Relaxed structures: MgSe

Films of MgSe with (110) faces were cut to different thicknesses. Each has the bulk's composition, and bare surfaces. The in-plane lattice was held at the bulk's, and all atoms relaxed.

The (110) surface of MgSe (F-43m), 6.3 Å film, relaxed in r2SCAN (VASP):
6
Lattice="5.9387 0 0 0 4.1993 0 0 0 17.1991" pbc="T T F"
Se 1.513 0 6.392
Mg 2.772 2.1 6.836
Mg 0.187 0 8.6
Se 4.605 2.1 8.6
Mg 2.772 2.1 10.363
Se 1.513 0 10.807

The (110) surface of MgSe (F-43m), 8.4 Å film, relaxed in r2SCAN (VASP):
8
Lattice="5.9387 0 0 0 4.1993 0 0 0 19.2986" pbc="T T F"
Se 1.513 0 6.356
Mg 2.712 2.1 6.95
Mg 0.116 0 8.472
Se 4.567 2.1 8.668
Se 1.598 0 10.63
Mg 3.085 2.1 10.827
Mg 5.681 0 12.348
Se 4.482 2.1 12.942

The (110) surface of MgSe (F-43m), 10.5 Å film, relaxed in r2SCAN (VASP):
10
Lattice="5.9387 0 0 0 4.1993 0 0 0 21.3981" pbc="T T F"
Se 1.471 0 6.379
Mg 2.691 2.1 6.905
Mg 0.108 0 8.53
Se 4.557 2.1 8.608
Se 1.554 0 10.699
Mg 3.062 2.1 10.699
Se 4.557 2.1 12.79
Mg 0.108 0 12.869
Mg 2.691 2.1 14.493
Se 1.471 0 15.019

The (110) surface of MgSe (F-43m), 12.6 Å film, relaxed in r2SCAN (VASP):
12
Lattice="5.9387 0 0 0 4.1993 0 0 0 23.4977" pbc="T T F"
Se 1.464 0 6.367
Mg 2.673 2.1 6.927
Mg 0.083 0 8.501
Se 4.537 2.1 8.635
Se 1.556 0 10.651
Mg 3.051 2.1 10.75
Mg 0.081 0 12.748
Se 4.525 2.1 12.846
Se 1.567 0 14.862
Mg 3.052 2.1 14.997
Mg 5.642 0 16.571
Se 4.433 2.1 17.131
